Crystal record: LuAsS2 (Cm)

This crystal was built from ScBiS2 (P1) by replacing Bi by As, then replacing Sc by Lu.

The geometry is from PBEsol (our DFT code, 420 eV cutoff) under symmetry constraints. Single-point runs followed with the hybrid HSE06 (our DFT code). Values from the machine-learned potential PET-MAD-S 1.6+D3(BJ) and r2SCAN (our DFT code) follow a separate relaxation.

Computing times, on virtual CPUs of a shared AMD EPYC server
Method | k-points | One run
PBEsol (our DFT code) | 7×4×3 | 62 s on 1 CPU
r2SCAN (our DFT code) | 7×4×3 | 51 s on 1 CPU
mTASK (VASP) | 7×4×3 | not given
HSE06 (our DFT code) | 4×2×2 | 62 s on 1 CPU
HISS (our DFT code) | 4×2×2 | 70 s on 1 CPU
PET-MAD-S 1.6+D3(BJ) | n/a | under 1 s on 1 CPU
One run is the wall time to compute the 8-atom cell from scratch, at fixed geometry with those k-points, plus any analysis of its bands, orbitals and charges, which differs between methods.

The formation energy's elemental references include the S8 molecule.

The crystal is monoclinic (Cm). Its primitive cell in fractional coordinates:
a, b, c = 3.804, 6.701, 8.094 Å; α, β, γ = 97.97°, 103.59°, 90°
S 0.053 0.0628 0.3106
S 0.2407 0.798 0.6861
S 0.5471 0.6095 0.2989
S 0.728 0.3243 0.6607
Lu 0.1385 0.4494 0.4816
Lu 0.6592 0.9544 0.5231
As 0.9107 0.9297 0.026
As 0.4032 0.6733 0.011

Lu has 6 S at 2.56 to 2.74 Å.

At 0 K, PBEsol finds no imaginary vibration at the zone centre.

Property | PBEsol | HSE06 | PET-MAD-S 1.6+D3(BJ) | r2SCAN
Band gap (eV) | 1.19 | 1.94 | n/a | 1.40
Formation energy (eV/atom) | −1.254 | n/a | −1.493 | −1.446
Volume per atom (Å³) | 24.81 | n/a | 25.11 | 26.14
Mean static permittivity | n/a | n/a | n/a | 11.1
Bulk modulus (GPa) | 36 | n/a | 37 | 29
Harmonic-mean electron mass (m_e) | 0.411 | n/a | n/a | 0.384
Harmonic-mean hole mass (m_e) | 0.91 | n/a | n/a | 0.96
Mean electronic permittivity | n/a | n/a | n/a | 6.44
Shear modulus (GPa) | 16 | n/a | 18 | 16

In PBEsol the gap is nearly direct; the valence edge is mainly As p and S p.